Relaxed structures: HfSi2

One point defect at a time was put into HfSi2: Si vacancy (next to 4 Hf and 4 Si); Si vacancy (next to 6 Hf and 2 Si). The perfect cell has 30 atoms. Its lattice was held, and the atoms relaxed.

A neutral Si vacancy (next to 4 Hf and 4 Si) in HfSi2 (Cmcm), 30-atom cell, relaxed in r2SCAN:
29
Lattice="-3.659 0 -7.2802 7.3181 0 -3.6401 1.8295 -7.293 3.6401" pbc="T T T"
Hf 3.659 -1.523 -8.19
Hf 1.871 -5.759 -6.375
Hf 5.476 -5.758 -6.359
Si 3.674 -3.642 -6.406
Si -1.791 -0.838 -6.381
Si 1.791 -0.838 -6.359
Si 5.484 -0.762 -6.365
Si 0.004 -6.481 -4.553
Si -1.802 -3.643 -4.57
Si 1.818 -3.65 -4.583
Si 5.489 -3.645 -4.55
Si 3.652 -6.549 -4.531
Hf 0.002 -1.522 -4.501
Hf 3.662 -1.524 -4.545
Hf 1.83 -5.766 -2.73
Hf 5.501 -5.758 -2.741
Si 0.037 -3.651 -2.713
Si 3.622 -3.651 -2.748
Si 7.303 -3.642 -2.694
Si 5.493 -0.762 -2.736
Si 1.83 -0.749 -2.73
Hf 3.657 -1.522 -0.959
Si 0.007 -6.549 -0.929
Si 3.655 -6.481 -0.907
Si 7.318 -6.501 -0.91
Si 1.841 -3.65 -0.878
Si 5.461 -3.643 -0.89
Hf -0.003 -1.524 -0.916
Hf 1.788 -5.759 0.915

A neutral Si vacancy (next to 4 Hf and 4 Si) in HfSi2 (Cmcm), 30-atom cell, relaxed in PBEsol:
29
Lattice="-3.6526 0 -7.2673 7.3051 0 -3.6336 1.8263 -7.1745 3.6336" pbc="T T T"
Hf 3.653 -1.484 -8.176
Hf 1.861 -5.684 -6.363
Si 3.669 -3.583 -6.397
Si -1.79 -0.857 -6.367
Si 1.79 -0.857 -6.351
Si 5.475 -0.777 -6.353
Hf 5.469 -5.679 -6.349
Si -1.782 -3.586 -4.576
Si 1.8 -3.591 -4.592
Si 3.646 -6.411 -4.523
Si 0.003 -6.346 -4.544
Si 5.479 -3.588 -4.542
Hf 0.002 -1.481 -4.501
Hf 3.655 -1.485 -4.541
Hf 1.826 -5.685 -2.725
Hf 5.489 -5.679 -2.735
Si 0.039 -3.588 -2.706
Si 3.614 -3.588 -2.744
Si 7.288 -3.583 -2.687
Si 1.826 -0.773 -2.725
Si 5.483 -0.777 -2.731
Si 0.006 -6.411 -0.927
Si 7.305 -6.362 -0.908
Si 3.649 -6.346 -0.906
Si 1.852 -3.591 -0.859
Si 5.434 -3.586 -0.875
Hf -0.003 -1.485 -0.91
Hf 3.651 -1.481 -0.949
Hf 1.792 -5.684 0.913

A neutral Si vacancy (next to 6 Hf and 2 Si) in HfSi2 (Cmcm), 30-atom cell, relaxed in r2SCAN:
29
Lattice="-3.659 0 -7.2802 7.3181 0 -3.6401 1.8295 -7.293 3.6401" pbc="T T T"
Hf 3.681 -1.541 -8.215
Si -1.828 -0.521 -6.537
Hf 1.857 -5.773 -6.399
Si -0.008 -3.669 -6.359
Si 3.659 -3.659 -6.37
Si 1.843 -0.809 -6.381
Si 5.475 -0.809 -6.36
Hf 5.461 -5.773 -6.341
Si -1.796 -3.688 -4.558
Hf 0 -1.531 -4.55
Si 3.613 -6.547 -4.548
Si 1.796 -3.688 -4.542
Si 5.484 -3.651 -4.55
Hf 3.637 -1.541 -4.525
Hf 1.85 -5.778 -2.684
Hf 5.489 -5.771 -2.73
Si 0.008 -3.669 -2.741
Si 3.646 -3.655 -2.724
Si 7.331 -3.655 -2.736
Si 5.489 -0.793 -2.73
Si 1.828 -0.521 -2.563
Si -0.01 -6.578 -0.916
Si 3.669 -6.578 -0.904
Si 7.364 -6.547 -0.912
Si 5.493 -3.651 -0.911
Si 1.83 -3.647 -0.91
Hf -0.019 -1.543 -0.913
Hf 3.678 -1.543 -0.907
Hf 1.809 -5.778 0.864
